Relaxed structures: LuSc3O6

In LuSc3O6, a fraction x of the Sc atoms was replaced by Al. Every composition used one cell of 10 atoms with 3 of these sites, and the atoms and the lattice relaxed.

LuSc3O6 (R3), relaxed in r2SCAN+D3(BJ)-ATM (our DFT code):
{"group": "R3", "cell": {"a": 5.399, "c": 14.306}, "sites": [["Lu", "3a", 0, 0, 0.3609], ["O", "9b", 0.005, 0.3059, 0.248], ["O", "9b", 0.0205, 0.7187, 0.75], ["Sc", "3a", 0, 0, 0.146], ["Sc", "3a", 0, 0, 0.6436], ["Sc", "3a", 0, 0, 0.8553]]}

LuSc3O6 (R3), relaxed in mBEEF (VASP):
{"group": "R3", "cell": {"a": 5.442, "c": 14.479}, "sites": [["Lu", "3a", 0, 0, 0.3599], ["O", "9b", 0.0046, 0.305, 0.248], ["O", "9b", 0.0172, 0.7162, 0.7501], ["Sc", "3a", 0, 0, 0.1474], ["Sc", "3a", 0, 0, 0.6443], ["Sc", "3a", 0, 0, 0.8542]]}

LuSc2AlO6 (R3), relaxed in r2SCAN (our DFT code):
{"group": "R3", "cell": {"a": 5.269, "c": 14.085}, "sites": [["Al", "3a", 0, 0, 0.8482], ["Lu", "3a", 0, 0, 0.3605], ["O", "9b", 0.01, 0.7231, 0.7549], ["O", "9b", 0.0289, 0.335, 0.9137], ["Sc", "3a", 0, 0, 0.1463], ["Sc", "3a", 0, 0, 0.6391]]}

LuSc2AlO6 (R3), relaxed in PBEsol (our DFT code):
{"group": "R3", "cell": {"a": 5.258, "c": 14.025}, "sites": [["Al", "3a", 0, 0, 0.8484], ["Lu", "3a", 0, 0, 0.3607], ["O", "9b", 0.0111, 0.7235, 0.7546], ["O", "9b", 0.0294, 0.3368, 0.914], ["Sc", "3a", 0, 0, 0.1461], ["Sc", "3a", 0, 0, 0.639]]}

LuSc2AlO6 (R3), relaxed in r2SCAN+D3(BJ)-ATM (our DFT code):
{"group": "R3", "cell": {"a": 5.26, "c": 14.046}, "sites": [["Al", "3a", 0, 0, 0.1517], ["Lu", "3a", 0, 0, 0.6395], ["O", "9b", 0.0016, 0.3623, 0.4196], ["O", "9b", 0.0565, 0.6768, 0.9118], ["Sc", "3a", 0, 0, 0.361], ["Sc", "3a", 0, 0, 0.8538]]}

LuScAl2O6 (R3), relaxed in r2SCAN (our DFT code):
{"group": "R3", "cell": {"a": 5.143, "c": 13.005}, "sites": [["Al", "3a", 0, 0, 0.15], ["Al", "3a", 0, 0, 0.6481], ["Lu", "3a", 0, 0, 0.3787], ["O", "9b", 0.0088, 0.3982, 0.9082], ["O", "9b", 0.0133, 0.5949, 0.4104], ["Sc", "3a", 0, 0, 0.8674]]}

LuScAl2O6 (R3), relaxed in r2SCAN+D3(BJ)-ATM (our DFT code):
{"group": "R3", "cell": {"a": 5.135, "c": 12.946}, "sites": [["Al", "3a", 0, 0, 0.15], ["Al", "3a", 0, 0, 0.6482], ["Lu", "3a", 0, 0, 0.3796], ["O", "9b", 0.0085, 0.3986, 0.9079], ["O", "9b", 0.0131, 0.5943, 0.4102], ["Sc", "3a", 0, 0, 0.868]]}

LuAl3O6 (R3), relaxed in r2SCAN+D3(BJ)-ATM (our DFT code):
{"group": "R3", "cell": {"a": 4.983, "c": 13.191}, "sites": [["Al", "3a", 0, 0, 0.1501], ["Al", "3a", 0, 0, 0.3549], ["Al", "3a", 0, 0, 0.8471], ["Lu", "3a", 0, 0, 0.6254], ["O", "9b", 0.0238, 0.3415, 0.4237], ["O", "9b", 0.0854, 0.7307, 0.9171]]}

LuAl3O6 (R3), relaxed in mBEEF (VASP):
{"group": "R3", "cell": {"a": 4.983, "c": 13.259}, "sites": [["Al", "3a", 0, 0, 0.1528], ["Al", "3a", 0, 0, 0.6448], ["Al", "3a", 0, 0, 0.8493], ["Lu", "3a", 0, 0, 0.3734], ["O", "9b", 0.0072, 0.3557, 0.9097], ["O", "9b", 0.0215, 0.604, 0.4169]]}
